Relaxed structures: Sr3CaS4

In Sr3CaS4, one S atom in 16 (next to 6 Sr) was replaced by N, P or Se. All runs used one cell of 32 atoms, in which the atoms and the lattice relaxed.

Sr3CaS4 (P4/mmm), relaxed in r2SCAN (our DFT code):
{"group": "P4/mmm", "cell": {"a": 4.222, "c": 11.912}, "sites": [["Ca", "1b", 0, 0, 0.5], ["S", "1c", 0.5, 0.5, 0], ["S", "1d", 0.5, 0.5, 0.5], ["S", "2g", 0, 0, 0.2567], ["Sr", "1a", 0, 0, 0], ["Sr", "2h", 0.5, 0.5, 0.2538]]}

Sr3CaS4 (P4/mmm), relaxed in PBEsol (our DFT code):
{"group": "P4/mmm", "cell": {"a": 4.172, "c": 11.771}, "sites": [["Ca", "1b", 0, 0, 0.5], ["S", "1c", 0.5, 0.5, 0], ["S", "1d", 0.5, 0.5, 0.5], ["S", "2g", 0, 0, 0.2566], ["Sr", "1a", 0, 0, 0], ["Sr", "2h", 0.5, 0.5, 0.2536]]}

Sr3CaS4 (P4/mmm), relaxed in r2SCAN+D4 (our DFT code):
{"group": "P4/mmm", "cell": {"a": 4.209, "c": 11.877}, "sites": [["Ca", "1b", 0, 0, 0.5], ["S", "1c", 0.5, 0.5, 0], ["S", "1d", 0.5, 0.5, 0.5], ["S", "2g", 0, 0, 0.2567], ["Sr", "1a", 0, 0, 0], ["Sr", "2h", 0.5, 0.5, 0.2537]]}

Sr3CaS4 (P4/mmm), relaxed in optB88-vdW (CP2K):
{"group": "P4/mmm", "cell": {"a": 4.228, "c": 11.929}, "sites": [["Ca", "1b", 0, 0, 0.5], ["S", "1c", 0.5, 0.5, 0], ["S", "1d", 0.5, 0.5, 0.5], ["S", "2g", 0, 0, 0.2567], ["Sr", "1a", 0, 0, 0], ["Sr", "2h", 0.5, 0.5, 0.2538]]}

N substituting for S (next to 6 Sr) in Sr3CaS4 (P4/mmm), 1 in 16, spin-polarized, relaxed in r2SCAN (our DFT code):
{"group": "I4/mmm", "cell": {"a": 8.398, "c": 23.617}, "sites": [["Ca", "8f", 0.25, 0.25, 0.25], ["N", "2b", 0, 0, 0.5], ["S", "2a", 0, 0, 0], ["S", "4c", 0, 0.5, 0], ["S", "4d", 0, 0.5, 0.25], ["S", "4e", 0, 0, 0.2518], ["S", "16m", 0.2488, 0.2488, 0.3722], ["Sr", "4e", 0, 0, 0.1259], ["Sr", "4e", 0, 0, 0.3794], ["Sr", "8g", 0, 0.5, 0.1267], ["Sr", "8h", 0.2422, 0.2422, 0.5]]}

N substituting for S (next to 6 Sr) in Sr3CaS4 (P4/mmm), 1 in 16, spin-polarized, relaxed in PBEsol (our DFT code):
{"group": "I4/mmm", "cell": {"a": 8.3, "c": 23.322}, "sites": [["Ca", "8f", 0.25, 0.25, 0.25], ["N", "2b", 0, 0, 0.5], ["S", "2a", 0, 0, 0], ["S", "4c", 0, 0.5, 0], ["S", "4d", 0, 0.5, 0.25], ["S", "4e", 0, 0, 0.2523], ["S", "16m", 0.249, 0.249, 0.3722], ["Sr", "4e", 0, 0, 0.126], ["Sr", "4e", 0, 0, 0.3801], ["Sr", "8g", 0, 0.5, 0.1266], ["Sr", "8h", 0.242, 0.242, 0.5]]}

N substituting for S (next to 6 Sr) in Sr3CaS4 (P4/mmm), 1 in 16, spin-polarized, relaxed in r2SCAN+D4 (our DFT code):
{"group": "I4/mmm", "cell": {"a": 8.373, "c": 23.546}, "sites": [["Ca", "8f", 0.25, 0.25, 0.25], ["N", "2a", 0, 0, 0], ["S", "2b", 0, 0, 0.5], ["S", "4c", 0, 0.5, 0], ["S", "4d", 0, 0.5, 0.25], ["S", "4e", 0, 0, 0.2481], ["S", "16m", 0.2488, 0.2488, 0.1278], ["Sr", "4e", 0, 0, 0.1204], ["Sr", "4e", 0, 0, 0.374], ["Sr", "8g", 0, 0.5, 0.1267], ["Sr", "8h", 0.2422, 0.2422, 0]]}

N substituting for S (next to 6 Sr) in Sr3CaS4 (P4/mmm), 1 in 16, spin-polarized, relaxed in HSE06 (our DFT code):
{"group": "I4/mmm", "cell": {"a": 8.384, "c": 23.563}, "sites": [["Ca", "8f", 0.25, 0.25, 0.25], ["N", "2a", 0, 0, 0], ["S", "2b", 0, 0, 0.5], ["S", "4c", 0, 0.5, 0], ["S", "4d", 0, 0.5, 0.25], ["S", "4e", 0, 0, 0.2483], ["S", "16m", 0.2484, 0.2484, 0.1277], ["Sr", "4e", 0, 0, 0.1216], ["Sr", "4e", 0, 0, 0.3746], ["Sr", "8g", 0, 0.5, 0.1266], ["Sr", "8h", 0.2415, 0.2415, 0]]}

P substituting for S (next to 6 Sr) in Sr3CaS4 (P4/mmm), 1 in 16, spin-polarized, relaxed in r2SCAN (our DFT code):
{"group": "I4/mmm", "cell": {"a": 8.457, "c": 23.913}, "sites": [["Ca", "8f", 0.25, 0.25, 0.25], ["P", "2b", 0, 0, 0.5], ["S", "2a", 0, 0, 0], ["S", "4c", 0, 0.5, 0], ["S", "4d", 0, 0.5, 0.25], ["S", "4e", 0, 0, 0.2495], ["S", "16m", 0.2493, 0.2493, 0.1286], ["Sr", "4e", 0, 0, 0.1276], ["Sr", "4e", 0, 0, 0.3715], ["Sr", "8g", 0, 0.5, 0.127], ["Sr", "8h", 0.2472, 0.2472, 0]]}

P substituting for S (next to 6 Sr) in Sr3CaS4 (P4/mmm), 1 in 16, spin-polarized, relaxed in PBEsol (our DFT code):
{"group": "I4/mmm", "cell": {"a": 8.359, "c": 23.595}, "sites": [["Ca", "8f", 0.25, 0.25, 0.25], ["P", "2b", 0, 0, 0.5], ["S", "2a", 0, 0, 0], ["S", "4c", 0, 0.5, 0], ["S", "4d", 0, 0.5, 0.25], ["S", "4e", 0, 0, 0.2498], ["S", "16m", 0.2494, 0.2494, 0.1286], ["Sr", "4e", 0, 0, 0.1273], ["Sr", "4e", 0, 0, 0.3718], ["Sr", "8g", 0, 0.5, 0.1268], ["Sr", "8h", 0.2475, 0.2475, 0]]}

P substituting for S (next to 6 Sr) in Sr3CaS4 (P4/mmm), 1 in 16, spin-polarized, relaxed in r2SCAN+D4 (our DFT code):
{"group": "I4/mmm", "cell": {"a": 8.431, "c": 23.84}, "sites": [["Ca", "8f", 0.25, 0.25, 0.25], ["P", "2a", 0, 0, 0], ["S", "2b", 0, 0, 0.5], ["S", "4c", 0, 0.5, 0], ["S", "4d", 0, 0.5, 0.25], ["S", "4e", 0, 0, 0.2505], ["S", "16m", 0.2493, 0.2493, 0.3714], ["Sr", "4e", 0, 0, 0.1285], ["Sr", "4e", 0, 0, 0.3725], ["Sr", "8g", 0, 0.5, 0.127], ["Sr", "8h", 0.2473, 0.2473, 0.5]]}

P substituting for S (next to 6 Sr) in Sr3CaS4 (P4/mmm), 1 in 16, spin-polarized, relaxed in HSE06 (our DFT code):
{"group": "I4/mmm", "cell": {"a": 8.449, "c": 23.888}, "sites": [["Ca", "8f", 0.25, 0.25, 0.25], ["P", "2a", 0, 0, 0], ["S", "2b", 0, 0, 0.5], ["S", "4c", 0, 0.5, 0], ["S", "4d", 0, 0.5, 0.25], ["S", "4e", 0, 0, 0.2504], ["S", "16m", 0.2492, 0.2492, 0.3715], ["Sr", "4e", 0, 0, 0.1285], ["Sr", "4e", 0, 0, 0.3723], ["Sr", "8g", 0, 0.5, 0.1271], ["Sr", "8h", 0.2469, 0.2469, 0.5]]}

Se substituting for S (next to 6 Sr) in Sr3CaS4 (P4/mmm), 1 in 16, relaxed in r2SCAN (our DFT code):
{"group": "I4/mmm", "cell": {"a": 8.467, "c": 23.888}, "sites": [["Ca", "8f", 0.25, 0.25, 0.25], ["S", "2b", 0, 0, 0.5], ["S", "4c", 0, 0.5, 0], ["S", "4d", 0, 0.5, 0.25], ["S", "4e", 0, 0, 0.2505], ["S", "16m", 0.2497, 0.2497, 0.3714], ["Se", "2a", 0, 0, 0], ["Sr", "4e", 0, 0, 0.1288], ["Sr", "4e", 0, 0, 0.3727], ["Sr", "8g", 0, 0.5, 0.1269], ["Sr", "8h", 0.2468, 0.2468, 0.5]]}

Se substituting for S (next to 6 Sr) in Sr3CaS4 (P4/mmm), 1 in 16, relaxed in PBEsol (our DFT code):
{"group": "I4/mmm", "cell": {"a": 8.366, "c": 23.603}, "sites": [["Ca", "8f", 0.25, 0.25, 0.25], ["S", "2a", 0, 0, 0], ["S", "4c", 0, 0.5, 0], ["S", "4d", 0, 0.5, 0.25], ["S", "4e", 0, 0, 0.2495], ["S", "16m", 0.2497, 0.2497, 0.1285], ["Se", "2b", 0, 0, 0.5], ["Sr", "4e", 0, 0, 0.1272], ["Sr", "4e", 0, 0, 0.3712], ["Sr", "8g", 0, 0.5, 0.1268], ["Sr", "8h", 0.2468, 0.2468, 0]]}

Se substituting for S (next to 6 Sr) in Sr3CaS4 (P4/mmm), 1 in 16, relaxed in r2SCAN+D4 (our DFT code):
{"group": "I4/mmm", "cell": {"a": 8.441, "c": 23.816}, "sites": [["Ca", "8f", 0.25, 0.25, 0.25], ["S", "2a", 0, 0, 0], ["S", "4c", 0, 0.5, 0], ["S", "4d", 0, 0.5, 0.25], ["S", "4e", 0, 0, 0.2495], ["S", "16m", 0.2497, 0.2497, 0.1286], ["Se", "2b", 0, 0, 0.5], ["Sr", "4e", 0, 0, 0.1272], ["Sr", "4e", 0, 0, 0.3712], ["Sr", "8g", 0, 0.5, 0.1268], ["Sr", "8h", 0.2468, 0.2468, 0]]}

Se substituting for S (next to 6 Sr) in Sr3CaS4 (P4/mmm), 1 in 16, relaxed in HSE06 (our DFT code):
{"group": "I4/mmm", "cell": {"a": 8.458, "c": 23.868}, "sites": [["Ca", "8f", 0.25, 0.25, 0.25], ["S", "2b", 0, 0, 0.5], ["S", "4c", 0, 0.5, 0], ["S", "4d", 0, 0.5, 0.25], ["S", "4e", 0, 0, 0.2505], ["S", "16m", 0.2496, 0.2496, 0.3714], ["Se", "2a", 0, 0, 0], ["Sr", "4e", 0, 0, 0.1289], ["Sr", "4e", 0, 0, 0.3726], ["Sr", "8g", 0, 0.5, 0.1269], ["Sr", "8h", 0.2468, 0.2468, 0.5]]}

Se substituting for S (next to 6 Sr) in Sr3CaS4 (P4/mmm), 1 in 16, relaxed in optB88-vdW (CP2K):
{"group": "I4/mmm", "cell": {"a": 8.479, "c": 23.922}, "sites": [["Ca", "8f", 0.25, 0.25, 0.25], ["S", "2b", 0, 0, 0.5], ["S", "4c", 0, 0.5, 0], ["S", "4d", 0, 0.5, 0.25], ["S", "4e", 0, 0, 0.2505], ["S", "16m", 0.2497, 0.2497, 0.3714], ["Se", "2a", 0, 0, 0], ["Sr", "4e", 0, 0, 0.1289], ["Sr", "4e", 0, 0, 0.3727], ["Sr", "8g", 0, 0.5, 0.1269], ["Sr", "8h", 0.2468, 0.2468, 0.5]]}
